Relaxed structures: Pb2ZrSnO6

In Pb2ZrSnO6, a fraction x of the Zr atoms was replaced by Hf. Every composition used one cell of 20 atoms with 2 of these sites, and the atoms and the lattice relaxed.

Pb4HfZrSn2O12 (Amm2), unstable to distortion according to a learned potential, relaxed in PBE (VASP):
{"group": "Amm2", "cell": {"a": 8.256, "b": 8.309, "c": 8.455}, "sites": [["Hf", "2a", 0, 0, 0.9729], ["O", "2a", 0, 0, 0.2351], ["O", "2a", 0, 0, 0.7374], ["O", "2b", 0.5, 0, 0.2339], ["O", "2b", 0.5, 0, 0.7345], ["O", "4c", 0.2512, 0, 0.0009], ["O", "4c", 0.2527, 0, 0.501], ["O", "4d", 0, 0.2488, 0.0038], ["O", "4e", 0.5, 0.25, 0.0061], ["Pb", "8f", 0.2526, 0.2495, 0.69], ["Sn", "2b", 0.5, 0, 0.475], ["Sn", "2b", 0.5, 0, 0.9756], ["Zr", "2a", 0, 0, 0.4716]]}
